Relaxed structures: Al3Ni2

In Al3Ni2, one Ni atom in 12 was replaced by Zn, Ag or Pt. All runs used one cell of 30 atoms, in which the atoms and the lattice relaxed.

Zn substituting for Ni in Al3Ni2 (P-3m1), 1 in 12, relaxed in r2SCAN (VASP):
{"group": "P31m", "cell": {"a": 6.963, "c": 9.768}, "sites": [["Al", "1a", 0, 0, 0.1833], ["Al", "1a", 0, 0, 0.6687], ["Al", "2b", "1/3", "2/3", 0.1766], ["Al", "2b", "1/3", "2/3", 0.6719], ["Al", "3c", 0, 0.334, 0.3244], ["Al", "3c", 0, 0.3501, 0.821], ["Al", "3c", 0, 0.6554, 0.0112], ["Al", "3c", 0, 0.6661, 0.4982], ["Ni", "1a", 0, 0, 0.4262], ["Ni", "2b", "1/3", "2/3", 0.4248], ["Ni", "2b", "1/3", "2/3", 0.9261], ["Ni", "3c", 0, 0.3249, 0.0711], ["Ni", "3c", 0, 0.333, 0.5731], ["Zn", "1a", 0, 0, 0.9259]]}

Zn substituting for Ni in Al3Ni2 (P-3m1), 1 in 12, relaxed in PBEsol (VASP):
{"group": "P31m", "cell": {"a": 6.962, "c": 9.773}, "sites": [["Al", "1a", 0, 0, 0.1837], ["Al", "1a", 0, 0, 0.6695], ["Al", "2b", "1/3", "2/3", 0.1768], ["Al", "2b", "1/3", "2/3", 0.6723], ["Al", "3c", 0, 0.3342, 0.324], ["Al", "3c", 0, 0.3497, 0.8208], ["Al", "3c", 0, 0.6554, 0.011], ["Al", "3c", 0, 0.6661, 0.4982], ["Ni", "1a", 0, 0, 0.4269], ["Ni", "2b", "1/3", "2/3", 0.4252], ["Ni", "2b", "1/3", "2/3", 0.9264], ["Ni", "3c", 0, 0.3248, 0.0709], ["Ni", "3c", 0, 0.333, 0.5726], ["Zn", "1a", 0, 0, 0.9263]]}

Ag substituting for Ni in Al3Ni2 (P-3m1), 1 in 12, relaxed in r2SCAN (VASP):
{"group": "P31m", "cell": {"a": 6.975, "c": 9.823}, "sites": [["Ag", "1a", 0, 0, 0.9195], ["Al", "1a", 0, 0, 0.1833], ["Al", "1a", 0, 0, 0.6648], ["Al", "2b", "1/3", "2/3", 0.1772], ["Al", "2b", "1/3", "2/3", 0.6718], ["Al", "3c", 0, 0.3345, 0.3244], ["Al", "3c", 0, 0.3525, 0.821], ["Al", "3c", 0, 0.6563, 0.0122], ["Al", "3c", 0, 0.6666, 0.4979], ["Ni", "1a", 0, 0, 0.4252], ["Ni", "2b", "1/3", "2/3", 0.4252], ["Ni", "2b", "1/3", "2/3", 0.9269], ["Ni", "3c", 0, 0.3302, 0.0742], ["Ni", "3c", 0, 0.3346, 0.5719]]}

Ag substituting for Ni in Al3Ni2 (P-3m1), 1 in 12, relaxed in PBEsol (VASP):
{"group": "P31m", "cell": {"a": 6.973, "c": 9.824}, "sites": [["Ag", "1a", 0, 0, 0.9203], ["Al", "1a", 0, 0, 0.1834], ["Al", "1a", 0, 0, 0.6655], ["Al", "2b", "1/3", "2/3", 0.1774], ["Al", "2b", "1/3", "2/3", 0.6722], ["Al", "3c", 0, 0.3345, 0.3241], ["Al", "3c", 0, 0.3519, 0.8208], ["Al", "3c", 0, 0.6564, 0.012], ["Al", "3c", 0, 0.6666, 0.4978], ["Ni", "1a", 0, 0, 0.4257], ["Ni", "2b", "1/3", "2/3", 0.4256], ["Ni", "2b", "1/3", "2/3", 0.9273], ["Ni", "3c", 0, 0.33, 0.0738], ["Ni", "3c", 0, 0.3345, 0.5715]]}

Pt substituting for Ni in Al3Ni2 (P-3m1), 1 in 12, relaxed in r2SCAN (VASP):
{"group": "P31m", "cell": {"a": 6.96, "c": 9.808}, "sites": [["Al", "1a", 0, 0, 0.1818], ["Al", "1a", 0, 0, 0.6692], ["Al", "2b", "1/3", "2/3", 0.1766], ["Al", "2b", "1/3", "2/3", 0.674], ["Al", "3c", 0, 0.3348, 0.3248], ["Al", "3c", 0, 0.342, 0.822], ["Al", "3c", 0, 0.6597, 0.0043], ["Al", "3c", 0, 0.667, 0.4991], ["Ni", "1a", 0, 0, 0.4264], ["Ni", "2b", "1/3", "2/3", 0.4262], ["Ni", "2b", "1/3", "2/3", 0.9271], ["Ni", "3c", 0, 0.3341, 0.0757], ["Ni", "3c", 0, 0.3349, 0.5719], ["Pt", "1a", 0, 0, 0.9216]]}

Pt substituting for Ni in Al3Ni2 (P-3m1), 1 in 12, relaxed in PBEsol (VASP):
{"group": "P31m", "cell": {"a": 6.96, "c": 9.808}, "sites": [["Al", "1a", 0, 0, 0.1821], ["Al", "1a", 0, 0, 0.6696], ["Al", "2b", "1/3", "2/3", 0.1769], ["Al", "2b", "1/3", "2/3", 0.6743], ["Al", "3c", 0, 0.3349, 0.3245], ["Al", "3c", 0, 0.3419, 0.8217], ["Al", "3c", 0, 0.6595, 0.0043], ["Al", "3c", 0, 0.667, 0.4991], ["Ni", "1a", 0, 0, 0.4269], ["Ni", "2b", "1/3", "2/3", 0.4266], ["Ni", "2b", "1/3", "2/3", 0.9274], ["Ni", "3c", 0, 0.3337, 0.0752], ["Ni", "3c", 0, 0.3348, 0.5715], ["Pt", "1a", 0, 0, 0.9224]]}
